Relaxed structures: Bi2SSe2

In Bi2SSe2, one Bi atom in 14 was replaced by Ge, Sn or Pb. All runs used one cell of 35 atoms, in which the atoms and the lattice relaxed.

Bi2SSe2 (C2/m), relaxed in r2SCAN:
{"group": "C2/m", "cell": {"a": 7.148, "b": 12.599, "c": 4.075, "beta": 124.7}, "sites": [["Bi", "4h", 0, 0.1572, 0.5], ["S", "2a", 0, 0, 0], ["Se", "4g", 0, 0.3219, 0]]}

Bi2SSe2 (C2/m), relaxed in PBEsol:
{"group": "C2/m", "cell": {"a": 7.095, "b": 12.354, "c": 4.034, "beta": 124.56}, "sites": [["Bi", "4h", 0, 0.1591, 0.5], ["S", "2a", 0, 0, 0], ["Se", "4g", 0, 0.3272, 0]]}

Bi2SSe2 (C2/m), relaxed in r2SCAN+rVV10:
{"group": "C2/m", "cell": {"a": 7.123, "b": 12.264, "c": 4.054, "beta": 124.63}, "sites": [["Bi", "4h", 0, 0.1604, 0.5], ["S", "2a", 0, 0, 0], ["Se", "4g", 0, 0.3303, 0]]}

Bi2SSe2 (started in C2/m), relaxed in HSE06:
{"group": "Immm", "cell": {"a": 4.062, "b": 5.847, "c": 12.716}, "sites": [["Bi", "4j", 0, 0.5, 0.3444], ["S", "2a", 0, 0, 0], ["Se", "4i", 0, 0, 0.3175]]}

Ge substituting for Bi in Bi2SSe2 (C2/m), 1 in 14, spin-polarized, relaxed in r2SCAN:
35
Lattice="-5.8633 0 8.1114 8.8003 -6.2654 2.0317 8.8003 6.2654 2.0317" pbc="T T T"
Se 2.934 -2.22 2.03
Bi 5.862 -2.007 1.971
Se 2.934 2.193 2.03
Se 8.789 -2.251 2.085
Bi 5.902 2.028 2.079
Se 8.82 2.207 2.079
Bi 8.766 -4.237 4.011
Se 5.849 -4.059 4.012
Se 5.879 4.014 4.006
S 5.878 0.01 4.07
S 11.734 -0.013 4.061
Bi 8.806 4.258 4.12
S -0.02 -0.164 4.29
Se 2.856 -2.208 6.085
Se 8.789 -2.2 6.062
Bi 5.707 -1.988 6.069
Bi 11.647 -2.009 6.083
Ge 0.002 -1.723 6.085
Bi 5.911 1.925 6.104
Bi 0.002 2.005 6.085
Bi 11.674 1.974 6.092
Se 2.948 2.199 6.099
Se 8.802 2.371 6.25
S 0.025 -0.164 7.88
Bi 2.894 -4.341 8.098
Se 5.856 -4.066 8.103
S 5.852 -0.009 8.103
S 11.753 -0.009 8.131
Se 5.949 4.058 8.118
Bi 3.098 4.278 8.133
Se 8.803 2.371 9.984
S 2.927 -6.255 10.132
Bi 5.932 1.974 10.142
Se 8.816 -2.2 10.172
Bi 5.959 -2.009 10.15

Ge substituting for Bi in Bi2SSe2 (C2/m), 1 in 14, spin-polarized, relaxed in PBEsol:
35
Lattice="-5.8089 0 8.014 8.7257 -6.1165 2.0124 8.7257 6.1165 2.0124" pbc="T T T"
Se 2.91 -2.073 2.007
Bi 5.819 -1.968 1.966
Bi 5.837 1.937 1.98
Se 2.91 2.05 2.007
Se 8.745 2.067 2.046
Se 8.732 -2.138 2.071
Bi 8.708 -4.179 4.047
Se 5.8 -4.05 3.981
S 5.885 -0.006 4.009
S 11.635 -0.003 4.02
S 17.385 -0.006 4.031
Se 5.813 3.978 3.956
Bi 8.726 4.148 4.061
S 0.003 -0.114 4.164
Se 2.802 -2.066 6.032
Se 8.694 -2.075 6.006
Bi 5.707 -1.968 6.003
Bi 11.591 -1.976 6.019
Ge 0.005 -1.804 6.014
Bi 5.848 1.942 6.022
Bi 0.005 1.967 6.014
Bi 11.598 1.968 6.04
Se 2.926 2.065 6.027
Se 8.727 2.28 6.241
S 0.008 -0.114 7.865
Bi 2.888 -4.175 8.019
Se 5.811 -4.051 8.014
S 5.809 -0.015 8.023
S 11.653 -0.015 8.031
Bi 3.029 4.148 8.038
Se 5.934 4.051 8.009
Se 8.735 2.28 9.813
Se 8.767 -2.075 10.047
Bi 5.871 -1.976 10.034
Bi 5.864 1.968 10.014

Ge substituting for Bi in Bi2SSe2 (C2/m), 1 in 14, spin-polarized, relaxed in r2SCAN+rVV10:
35
Lattice="-5.8389 0 8.0603 8.7633 -6.0902 2.0187 8.7633 6.0902 2.0187" pbc="T T T"
Se 2.922 -2.037 2.017
Bi 5.838 -1.981 1.966
Se 2.922 2.019 2.017
Bi 5.868 1.973 2.027
Se 8.763 -2.094 2.077
Se 8.781 2.033 2.054
Se 5.825 -4.058 3.998
Bi 8.738 -4.117 4.025
S 5.889 0 4.033
S 11.685 -0.008 4.035
S 17.481 0 4.037
Se 5.843 3.996 3.974
Bi 8.769 4.109 4.086
S -0.011 -0.147 4.226
Bi 5.723 -1.968 6.033
Se 8.74 -2.037 6.031
Bi 11.623 -1.979 6.042
Ge 0.002 -1.768 6.047
Bi 0.002 1.973 6.047
Se 2.832 -2.036 6.055
Bi 5.873 1.934 6.063
Se 2.933 2.034 6.057
Bi 11.64 1.973 6.064
Se 8.763 2.216 6.233
S 0.015 -0.147 7.868
Bi 2.894 -4.156 8.049
Se 5.835 -4.056 8.055
S 5.826 -0.011 8.061
S 11.705 -0.011 8.07
Bi 3.045 4.122 8.08
Se 5.936 4.054 8.057
Se 8.768 2.216 9.898
Bi 5.908 -1.979 10.089
Se 8.791 -2.037 10.1
Bi 5.891 1.973 10.067

Ge substituting for Bi in Bi2SSe2 (C2/m), 1 in 14, spin-polarized, relaxed in HSE06:
35
Lattice="-5.8432 0 8.0988 8.7615 -6.3327 2.0223 8.7615 6.3327 2.0223" pbc="T T T"
Se 2.92 -2.314 2.024
Bi 5.843 -2.032 1.957
Se 2.92 2.287 2.024
Se 8.746 -2.325 2.088
Bi 5.885 2.049 2.08
Se 8.783 2.287 2.079
Bi 8.717 -4.284 3.99
Se 5.819 -4.046 3.99
S 11.682 -0.022 4.046
Se 5.855 4.008 3.982
S 5.822 0.02 4.076
Bi 8.758 4.301 4.112
S -0.045 -0.165 4.29
Se 8.748 -2.282 6.041
Se 2.835 -2.286 6.055
Bi 5.654 -1.982 6.052
Bi 11.58 -2.013 6.058
Ge -0.001 -1.701 6.073
Bi 5.868 1.903 6.08
Bi -0.001 2 6.073
Bi 11.607 1.979 6.072
Se 2.933 2.279 6.084
Se 8.758 2.448 6.226
S 0.042 -0.165 7.857
Bi 2.891 -4.43 8.088
Se 5.825 -4.053 8.085
S 5.826 -0.005 8.064
S 11.694 -0.005 8.127
Se 5.923 4.046 8.114
Bi 3.104 4.351 8.116
Se 8.762 2.448 9.965
S 2.936 -6.313 10.092
Se 8.772 -2.282 10.15
Bi 5.94 -2.013 10.133
Bi 5.913 1.979 10.119

Sn substituting for Bi in Bi2SSe2 (C2/m), 1 in 14, relaxed in r2SCAN:
35
Lattice="-5.8699 0 8.1292 8.8068 -6.2434 2.0337 8.8068 6.2434 2.0337" pbc="T T T"
Se 2.936 -2.186 2.033
Bi 5.876 -1.986 2.017
Bi 5.88 1.976 2.036
Se 2.936 2.189 2.033
Se 8.81 2.19 2.04
Se 8.808 -2.221 2.065
Se 5.87 4.022 4.034
Bi 8.798 -4.268 4.064
Se 5.868 -4.054 4.059
S 5.894 0.005 4.07
S 11.743 0.01 4.067
S 17.591 0.005 4.063
Bi 8.802 4.258 4.082
S 0.004 -0.079 4.155
Se 2.88 -2.165 6.102
Se 8.792 -2.199 6.094
Bi 5.81 -1.974 6.097
Bi 11.701 -1.976 6.093
Sn 0.001 -1.921 6.098
Bi 0.001 1.961 6.098
Bi 5.886 1.968 6.108
Bi 11.728 1.992 6.106
Se 2.942 2.194 6.098
Se 8.809 2.249 6.159
S -0.002 -0.079 8.04
Bi 2.922 -4.275 8.121
Se 5.866 -4.049 8.131
S 5.859 -0.001 8.129
S 11.756 -0.001 8.134
Se 5.928 4.078 8.127
Bi 2.998 4.269 8.132
Se 8.807 2.249 10.103
Se 8.823 -2.199 10.169
Bi 5.914 -1.976 10.169
Bi 5.888 1.992 10.157

Sn substituting for Bi in Bi2SSe2 (C2/m), 1 in 14, relaxed in PBEsol:
35
Lattice="-5.8296 0 8.0448 8.7558 -6.1093 2.0194 8.7558 6.1093 2.0194" pbc="T T T"
Se 2.92 -2.06 2.015
Se 8.764 -2.101 2.049
Bi 5.841 -1.969 2.005
Bi 5.842 1.943 2.003
Se 2.92 2.07 2.015
Se 8.758 2.068 2.02
Bi 8.753 -4.166 4.046
Se 5.837 -4.041 4.029
S 5.882 0.001 4.027
S 11.675 0.014 4.034
S 17.469 0.001 4.041
Se 5.831 4.008 4
Bi 8.754 4.14 4.044
S 0.019 -0.069 4.094
Se 8.735 -2.079 6.045
Se 2.859 -2.047 6.049
Bi 5.789 -1.961 6.041
Bi 11.65 -1.956 6.041
Sn 0.005 -1.926 6.037
Bi 0.005 1.954 6.037
Bi 5.853 1.962 6.048
Se 2.928 2.074 6.038
Bi 11.668 1.98 6.056
Se 8.76 2.128 6.115
Bi 2.912 -4.147 8.046
S -0.009 -0.069 7.98
Se 5.907 4.062 8.044
Se 5.838 -4.035 8.056
S 5.817 -0.001 8.056
S 11.704 -0.001 8.057
Bi 2.976 4.149 8.053
Se 8.761 2.128 9.998
Se 8.787 -2.079 10.068
Bi 5.872 -1.956 10.072
Bi 5.853 1.98 10.057

Sn substituting for Bi in Bi2SSe2 (C2/m), 1 in 14, relaxed in r2SCAN+rVV10:
35
Lattice="-5.851 0 8.0854 8.7783 -6.0918 2.0227 8.7783 6.0918 2.0227" pbc="T T T"
Se 2.926 -2.034 2.022
Bi 5.856 -1.974 2.007
Se 2.926 2.041 2.022
Bi 5.859 1.955 2.016
Se 8.781 2.04 2.027
Se 8.784 -2.074 2.054
Se 5.85 -4.051 4.04
S 5.885 0.002 4.043
S 11.705 0.012 4.045
S 17.524 0.002 4.046
Se 5.847 4.018 4.012
Bi 8.772 -4.136 4.05
S 0.003 -0.074 4.125
Bi 8.775 4.117 4.059
Se 2.863 -2.023 6.072
Bi 5.799 -1.962 6.063
Se 8.757 -2.049 6.063
Bi 11.672 -1.96 6.059
Sn 0.001 -1.918 6.065
Bi 0.001 1.954 6.065
Se 2.931 2.049 6.065
Bi 5.864 1.962 6.074
Bi 11.691 1.983 6.075
Se 8.78 2.099 6.132
S -0.001 -0.074 8.005
Bi 2.916 -4.13 8.078
Se 5.848 -4.043 8.087
S 5.833 -0.002 8.087
S 11.726 -0.002 8.087
Bi 2.98 4.13 8.089
Se 5.917 4.069 8.08
Se 8.779 2.099 10.042
Bi 5.887 -1.96 10.115
Se 8.801 -2.049 10.111
Bi 5.868 1.983 10.099

Sn substituting for Bi in Bi2SSe2 (C2/m), 1 in 14, relaxed in HSE06:
35
Lattice="-5.8472 0 8.1079 8.7638 -6.3163 2.0219 8.7638 6.3163 2.0219" pbc="T T T"
Se 2.921 -2.281 2.025
Bi 5.854 -2 2.006
Bi 5.854 1.985 2.031
Se 2.921 2.281 2.025
Se 8.769 2.277 2.039
Se 8.762 -2.311 2.065
Bi 8.75 -4.332 4.041
Se 5.836 -4.039 4.033
S 11.684 0.008 4.047
Se 5.842 4.006 4.007
S 5.847 0.006 4.064
Bi 8.751 4.316 4.065
S -0.024 -0.076 4.155
Se 2.866 -2.254 6.073
Se 8.749 -2.285 6.058
Bi 5.762 -1.969 6.074
Bi 11.628 -1.983 6.068
Sn -0.003 -1.893 6.079
Bi -0.003 1.961 6.079
Bi 5.852 1.956 6.081
Bi 11.661 1.989 6.073
Se 2.925 2.28 6.075
Se 8.763 2.345 6.14
S 0.018 -0.076 8.002
Bi 2.906 -4.361 8.099
Se 5.832 -4.037 8.104
S 5.839 0.002 8.09
S 11.682 0.002 8.112
Se 5.892 4.063 8.106
Bi 2.995 4.347 8.105
Se 8.772 -2.285 10.143
Bi 5.894 -1.983 10.133
Bi 5.86 1.989 10.128
Se 8.758 2.345 10.061
S 11.674 0.006 12.137

Pb substituting for Bi in Bi2SSe2 (C2/m), 1 in 14, relaxed in r2SCAN:
35
Lattice="-5.8857 0 8.1818 8.8139 -6.2426 2.0348 8.8139 6.2426 2.0348" pbc="T T T"
Se 2.937 -2.209 2.041
Bi 5.888 -2.003 2.024
Bi 5.867 1.954 2.026
Se 2.937 2.198 2.041
S 0.022 0.05 4.022
Bi 8.82 -4.289 4.09
Se 5.885 -4.05 4.089
S 5.862 0.017 4.098
S 11.75 -0.015 4.076
Se 5.879 4.06 4.125
Bi 8.799 4.24 4.092
Se 2.977 -2.197 6.109
Se 8.829 -2.204 6.128
Bi 5.824 -1.983 6.131
Bi 11.732 -1.974 6.12
Pb -0.006 -1.935 6.132
Bi -0.006 1.994 6.132
Bi 5.887 1.969 6.105
Bi 11.753 1.977 6.125
Se 2.934 2.19 6.132
Se 8.818 2.183 6.084
Bi 2.914 -4.274 8.194
Se 5.868 -4.053 8.166
S 5.884 -0.005 8.175
S 11.731 -0.005 8.158
S -0.034 0.05 8.241
Se 5.824 4.045 8.189
Bi 2.977 4.26 8.168
S 2.939 -6.226 10.201
Se 2.923 -2.183 10.174
Se 8.786 -2.204 10.206
Bi 5.883 -1.974 10.213
Bi 5.862 1.977 10.209
Se 2.917 2.193 10.209
Se 8.797 2.183 10.249

Pb substituting for Bi in Bi2SSe2 (C2/m), 1 in 14, relaxed in PBEsol:
35
Lattice="-5.8453 0 8.0921 8.7598 -6.1116 2.0171 8.7598 6.1116 2.0171" pbc="T T T"
Se 2.919 -2.081 2.02
Bi 5.85 -1.978 2.014
Bi 5.838 1.948 2.01
Se 2.919 2.087 2.02
Bi 8.76 -4.163 4.048
Se 5.846 -4.032 4.05
S 0.032 0.033 4
S 5.825 0.009 4.05
S 11.679 -0.004 4.038
Bi 8.748 4.134 4.045
Se 5.838 4.045 4.074
Se 8.763 2.049 6.011
Se 2.953 -2.074 6.056
Se 8.768 -2.089 6.069
Pb -0.003 -1.959 6.067
Bi 5.812 -1.963 6.067
Bi 11.666 -1.956 6.056
Bi -0.003 1.95 6.067
Bi 5.848 1.962 6.059
Bi 11.674 1.971 6.064
Se 2.919 2.077 6.063
Bi 2.905 -4.149 8.091
Se 5.834 -4.034 8.087
S -0.039 0.033 8.133
S 5.847 0.001 8.088
S 11.665 0.001 8.08
Se 5.8 4.037 8.094
Bi 2.941 4.149 8.083
S 2.928 -6.102 10.1
Se 2.915 -2.066 10.076
Se 8.744 -2.089 10.098
Bi 5.847 -1.956 10.111
Bi 5.838 1.971 10.103
Se 2.907 2.079 10.101
Se 8.75 2.049 10.157

Pb substituting for Bi in Bi2SSe2 (C2/m), 1 in 14, relaxed in r2SCAN+rVV10:
35
Lattice="-5.8624 0 8.1352 8.7845 -6.0901 2.0273 8.7845 6.0901 2.0273" pbc="T T T"
Se 2.927 -2.055 2.031
Bi 5.866 -1.986 2.02
Bi 5.854 1.944 2.015
Se 2.927 2.057 2.031
S 0.026 0.037 4.013
Bi 8.785 -4.146 4.074
Se 5.862 -4.04 4.073
S 5.846 0.012 4.073
S 11.712 -0.007 4.058
Se 5.858 4.056 4.098
Bi 8.773 4.104 4.069
Se 8.787 2.019 6.039
Se 8.799 -2.062 6.102
Pb -0.004 -1.958 6.099
Se 2.968 -2.045 6.084
Bi 5.823 -1.964 6.097
Bi 11.701 -1.957 6.088
Bi -0.004 1.958 6.099
Se 2.926 2.049 6.099
Bi 5.863 1.966 6.082
Bi 11.705 1.972 6.099
Bi 2.913 -4.124 8.142
Se 5.851 -4.041 8.126
S 5.873 0.002 8.13
S 11.688 0.002 8.121
Se 5.809 4.045 8.141
Bi 2.953 4.126 8.127
S -0.034 0.037 8.185
Se 2.918 -2.034 10.127
S 2.931 -6.078 10.151
Se 8.762 -2.062 10.15
Bi 5.86 -1.957 10.164
Bi 5.856 1.972 10.153
Se 8.774 2.019 10.213
Se 2.915 2.05 10.151

Pb substituting for Bi in Bi2SSe2 (C2/m), 1 in 14, relaxed in HSE06:
35
Lattice="-5.8577 0 8.1319 8.7702 -6.3373 2.0211 8.7702 6.3373 2.0211" pbc="T T T"
Se 2.922 -2.319 2.028
Bi 5.865 -2.023 2.008
Bi 5.825 1.939 2.021
Se 2.922 2.289 2.028
Se 8.753 2.287 2.016
S 11.692 -0.013 4.049
S 0.003 0.051 4.002
Bi 8.788 -4.398 4.056
Se 5.86 -4.051 4.061
S 5.842 0.024 4.066
Se 5.85 4.044 4.084
Bi 8.748 4.314 4.069
Se 2.955 -2.294 6.069
Se 8.781 -2.298 6.079
Bi 5.784 -1.986 6.102
Bi 11.658 -1.975 6.087
Pb -0.007 -1.904 6.094
Bi -0.007 2.028 6.094
Bi 5.868 1.973 6.055
Bi 11.712 1.978 6.08
Se 2.918 2.296 6.1
Se 8.776 2.296 6.07
Se 5.838 -4.042 8.109
S 5.852 -0.014 8.123
S 11.675 -0.014 8.107
Se 5.801 4.043 8.139
Bi 2.972 4.351 8.107
Bi 2.888 -4.364 8.153
S -0.017 0.051 8.185
S 2.914 -6.313 10.143
Se 2.906 -2.293 10.125
Bi 5.868 -1.975 10.143
Bi 5.814 1.978 10.15
Se 8.746 -2.298 10.151
Se 8.75 2.296 10.16
